Relaxed structures: Cd3ZnS4

In Cd3ZnS4, one Zn atom in 6 (site 1 of 2) was replaced by Mn, Cu or Ga. All runs used one cell of 48 atoms, in which the atoms and the lattice relaxed.

Mn substituting for Zn (site 1 of 2) in Cd3ZnS4 (P3m1), 1 in 6, spin-polarized, relaxed in r2SCAN:
{"group": "P31m", "cell": {"a": 7.052, "c": 26.759}, "sites": [["Cd", "1a", 0, 0, 0.1234], ["Cd", "1a", 0, 0, 0.383], ["Cd", "1a", 0, 0, 0.8651], ["Cd", "2b", "1/3", "2/3", 0.1237], ["Cd", "2b", "1/3", "2/3", 0.3812], ["Cd", "2b", "1/3", "2/3", 0.8656], ["Cd", "3c", 0, 0.6638, 0.5111], ["Cd", "3c", 0, 0.667, 0.9945], ["Cd", "3c", 0, 0.6672, 0.2527], ["Mn", "1a", 0, 0, 0.6297], ["S", "1a", 0, 0, 0.2182], ["S", "1a", 0, 0, 0.4779], ["S", "1a", 0, 0, 0.7202], ["S", "1a", 0, 0, 0.96], ["S", "2b", "1/3", "2/3", 0.2185], ["S", "2b", "1/3", "2/3", 0.476], ["S", "2b", "1/3", "2/3", 0.7194], ["S", "2b", "1/3", "2/3", 0.9603], ["S", "3c", 0, 0.6569, 0.6061], ["S", "3c", 0, 0.6661, 0.8315], ["S", "3c", 0, 0.6665, 0.0893], ["S", "3c", 0, 0.668, 0.3475], ["Zn", "2b", "1/3", "2/3", 0.6319], ["Zn", "3c", 0, 0.6663, 0.7442]]}

Mn substituting for Zn (site 1 of 2) in Cd3ZnS4 (P3m1), 1 in 6, spin-polarized, relaxed in PBEsol:
{"group": "P31m", "cell": {"a": 6.987, "c": 26.513}, "sites": [["Cd", "1a", 0, 0, 0.1236], ["Cd", "1a", 0, 0, 0.3827], ["Cd", "1a", 0, 0, 0.8653], ["Cd", "2b", "1/3", "2/3", 0.1238], ["Cd", "2b", "1/3", "2/3", 0.3816], ["Cd", "2b", "1/3", "2/3", 0.8655], ["Cd", "3c", 0, 0.6648, 0.5113], ["Cd", "3c", 0, 0.6668, 0.9946], ["Cd", "3c", 0, 0.667, 0.2528], ["Mn", "1a", 0, 0, 0.6294], ["S", "1a", 0, 0, 0.2183], ["S", "1a", 0, 0, 0.4776], ["S", "1a", 0, 0, 0.7193], ["S", "1a", 0, 0, 0.9602], ["S", "2b", "1/3", "2/3", 0.2186], ["S", "2b", "1/3", "2/3", 0.4763], ["S", "2b", "1/3", "2/3", 0.7193], ["S", "2b", "1/3", "2/3", 0.9603], ["S", "3c", 0, 0.6604, 0.6064], ["S", "3c", 0, 0.6665, 0.8314], ["S", "3c", 0, 0.6665, 0.0894], ["S", "3c", 0, 0.6676, 0.3476], ["Zn", "2b", "1/3", "2/3", 0.6315], ["Zn", "3c", 0, 0.6666, 0.7438]]}

Cu substituting for Zn (site 1 of 2) in Cd3ZnS4 (P3m1), 1 in 6, spin-polarized, relaxed in r2SCAN:
{"group": "P31m", "cell": {"a": 7.037, "c": 26.66}, "sites": [["Cd", "1a", 0, 0, 0.1235], ["Cd", "1a", 0, 0, 0.3828], ["Cd", "1a", 0, 0, 0.8655], ["Cd", "2b", "1/3", "2/3", 0.1238], ["Cd", "2b", "1/3", "2/3", 0.3837], ["Cd", "2b", "1/3", "2/3", 0.8633], ["Cd", "3c", 0, 0.6651, 0.9939], ["Cd", "3c", 0, 0.6667, 0.2535], ["Cd", "3c", 0, 0.6681, 0.5135], ["Cu", "1a", 0, 0, 0.6305], ["S", "1a", 0, 0, 0.2186], ["S", "1a", 0, 0, 0.4777], ["S", "1a", 0, 0, 0.7159], ["S", "1a", 0, 0, 0.9601], ["S", "2b", "1/3", "2/3", 0.2187], ["S", "2b", "1/3", "2/3", 0.4786], ["S", "2b", "1/3", "2/3", 0.7189], ["S", "2b", "1/3", "2/3", 0.9585], ["S", "3c", 0, 0.666, 0.3485], ["S", "3c", 0, 0.6663, 0.0889], ["S", "3c", 0, 0.6674, 0.6086], ["S", "3c", 0, 0.6692, 0.8295], ["Zn", "2b", "1/3", "2/3", 0.6308], ["Zn", "3c", 0, 0.6657, 0.7418]]}

Cu substituting for Zn (site 1 of 2) in Cd3ZnS4 (P3m1), 1 in 6, spin-polarized, relaxed in PBEsol:
{"group": "P31m", "cell": {"a": 6.967, "c": 26.463}, "sites": [["Cd", "1a", 0, 0, 0.1237], ["Cd", "1a", 0, 0, 0.3828], ["Cd", "1a", 0, 0, 0.8654], ["Cd", "2b", "1/3", "2/3", 0.1239], ["Cd", "2b", "1/3", "2/3", 0.3836], ["Cd", "2b", "1/3", "2/3", 0.8638], ["Cd", "3c", 0, 0.6655, 0.9941], ["Cd", "3c", 0, 0.6666, 0.2536], ["Cd", "3c", 0, 0.6681, 0.5135], ["Cu", "1a", 0, 0, 0.6297], ["S", "1a", 0, 0, 0.2186], ["S", "1a", 0, 0, 0.4774], ["S", "1a", 0, 0, 0.7161], ["S", "1a", 0, 0, 0.96], ["S", "2b", "1/3", "2/3", 0.2186], ["S", "2b", "1/3", "2/3", 0.4783], ["S", "2b", "1/3", "2/3", 0.7188], ["S", "2b", "1/3", "2/3", 0.9589], ["S", "3c", 0, 0.666, 0.3483], ["S", "3c", 0, 0.6664, 0.0889], ["S", "3c", 0, 0.6684, 0.8299], ["S", "3c", 0, 0.6704, 0.6083], ["Zn", "2b", "1/3", "2/3", 0.6305], ["Zn", "3c", 0, 0.6684, 0.7418]]}

Ga substituting for Zn (site 1 of 2) in Cd3ZnS4 (P3m1), 1 in 6, relaxed in r2SCAN:
{"group": "P31m", "cell": {"a": 7.075, "c": 26.702}, "sites": [["Cd", "1a", 0, 0, 0.1234], ["Cd", "1a", 0, 0, 0.382], ["Cd", "1a", 0, 0, 0.8657], ["Cd", "2b", "1/3", "2/3", 0.1236], ["Cd", "2b", "1/3", "2/3", 0.3811], ["Cd", "2b", "1/3", "2/3", 0.8654], ["Cd", "3c", 0, 0.6655, 0.5105], ["Cd", "3c", 0, 0.6664, 0.9946], ["Cd", "3c", 0, 0.667, 0.2525], ["Ga", "1a", 0, 0, 0.6296], ["S", "1a", 0, 0, 0.2185], ["S", "1a", 0, 0, 0.4776], ["S", "1a", 0, 0, 0.7192], ["S", "1a", 0, 0, 0.9604], ["S", "2b", "1/3", "2/3", 0.2187], ["S", "2b", "1/3", "2/3", 0.4766], ["S", "2b", "1/3", "2/3", 0.7197], ["S", "2b", "1/3", "2/3", 0.9602], ["S", "3c", 0, 0.6572, 0.6066], ["S", "3c", 0, 0.6665, 0.0895], ["S", "3c", 0, 0.6671, 0.8313], ["S", "3c", 0, 0.6673, 0.3478], ["Zn", "2b", "1/3", "2/3", 0.6318], ["Zn", "3c", 0, 0.6628, 0.7443]]}

Ga substituting for Zn (site 1 of 2) in Cd3ZnS4 (P3m1), 1 in 6, relaxed in PBEsol:
{"group": "P31m", "cell": {"a": 7.015, "c": 26.479}, "sites": [["Cd", "1a", 0, 0, 0.1235], ["Cd", "1a", 0, 0, 0.3816], ["Cd", "1a", 0, 0, 0.8659], ["Cd", "2b", "1/3", "2/3", 0.1237], ["Cd", "2b", "1/3", "2/3", 0.3811], ["Cd", "2b", "1/3", "2/3", 0.8658], ["Cd", "3c", 0, 0.6659, 0.5102], ["Cd", "3c", 0, 0.6665, 0.9948], ["Cd", "3c", 0, 0.6669, 0.2525], ["Ga", "1a", 0, 0, 0.6297], ["S", "1a", 0, 0, 0.2185], ["S", "1a", 0, 0, 0.4772], ["S", "1a", 0, 0, 0.7197], ["S", "1a", 0, 0, 0.9606], ["S", "2b", "1/3", "2/3", 0.2187], ["S", "2b", "1/3", "2/3", 0.4765], ["S", "2b", "1/3", "2/3", 0.7197], ["S", "2b", "1/3", "2/3", 0.9605], ["S", "3c", 0, 0.6592, 0.6063], ["S", "3c", 0, 0.6666, 0.0896], ["S", "3c", 0, 0.667, 0.8316], ["S", "3c", 0, 0.6671, 0.3476], ["Zn", "2b", "1/3", "2/3", 0.6315], ["Zn", "3c", 0, 0.6627, 0.7443]]}
